Computed properties of HfTaSn2S8 (P2/m)

The starting structure is that of SnS2 (P-3m1), with 1/4 of the Sn replaced by Hf and 1/4 of the Sn replaced by Ta in one ordered arrangement.

Method
PBE+D3(BJ): plane-wave DFT (VASP), gave the structure

Computing times, on virtual CPUs of a shared server
Method | k-points | One run
PBE+D3(BJ) (VASP) | 6×10×3 | 3.9 min on 4 CPUs
One run is the wall time to compute the 12-atom cell from scratch, at fixed geometry with those k-points, plus any analysis of its bands, orbitals and charges, which differs between methods.

The density of states is a broadened average over interpolated bands, and can be 20% or more from the value at the Fermi level itself. The formation energy's elemental references include the S8 molecule.

Properties
Property | PBE+D3(BJ)
Formation energy (eV/atom) | −0.922
Volume per atom (Å³) | 21.84
Density of states within 0.4 eV of E_F (states/eV per atom) | 0.18

It has no band gap in PBE+D3(BJ), and the states at the Fermi level are mainly Ta d and S p.

Structure
The crystal is monoclinic (P2/m). Its primitive cell in fractional coordinates:
a, b, c = 5.731, 3.558, 12.854 Å; α, β, γ = 90°, 90.17°, 90°
S 0.7529 0 0.8439
S 0.249 0.5 0.9233
S 0.7425 0.5 0.5805
S 0.2599 0 0.6637
S 0.7401 0 0.3363
S 0.2575 0.5 0.4195
S 0.751 0.5 0.0767
S 0.2471 0 0.1561
Sn 0.0018 0.5 0.7466
Sn 0.9982 0.5 0.2534
Hf 0 0 0.5
Ta 0 0 0